Crystal record: TiAu6In (C2/m)

The starting structure is a calculated one from the Alexandria database (agm005827159).

How was it computed?
r2SCAN: meta-GGA DFT (VASP), gave the structure
PET-OMAD-S: machine-learned potential, relaxed for itself
optPBE-vdW: plane-wave DFT (VASP), relaxed for itself

Computing times, on virtual CPUs of a shared AMD EPYC server
Method | k-points | One run
r2SCAN (VASP) | 10×10×5 | not given
r2SCAN (GPAW) | 10×10×5 | 11 min on 8 CPUs
optPBE-vdW (VASP) | 10×10×5 | not given
PET-OMAD-S | n/a | under 1 s on 1 CPU
One run is the wall time to compute the 8-atom cell from scratch, at fixed geometry with those k-points, plus any analysis of its bands, orbitals and charges, which differs between methods.

optPBE-vdW is a nonlocal van der Waals functional whose exchange was fitted to molecular dimers. The density of states is a broadened average over interpolated bands, and can be 20% or more from the value at the Fermi level itself.

What does the calculation predict?
Property | r2SCAN | PET-OMAD-S | optPBE-vdW
Formation energy (eV/atom) | −0.237 | −0.230 | −0.210
Volume per atom (Å³) | 17.68 | 17.18 | 18.43
Bulk modulus (GPa) | n/a | 142 | n/a
Density of states at E_F (states/eV per atom) | 0.32 | n/a | 0.41

It has no band gap in r2SCAN, and the states at the Fermi level are mainly Ti d and Au d.

What is known of its stability?
At 0 K, PET-OMAD-S finds no imaginary vibration in a supercell of 64 atoms.

Where are the atoms?
The crystal is monoclinic (C2/m). Its primitive cell in extended XYZ format, in Å:
8
Lattice="4.5812 -2.0649 0.0214 4.5812 2.0649 0.0214 -3.6123 0 7.4604" pbc="T T T"
Ti 0 0 0
In -1.806 0 3.73
Au 0.93 0 2.717
Au 4.62 0 4.786
Au -0.861 0 6.612
Au 6.411 0 0.891
Au 1.825 0 5.66
Au 3.725 0 1.843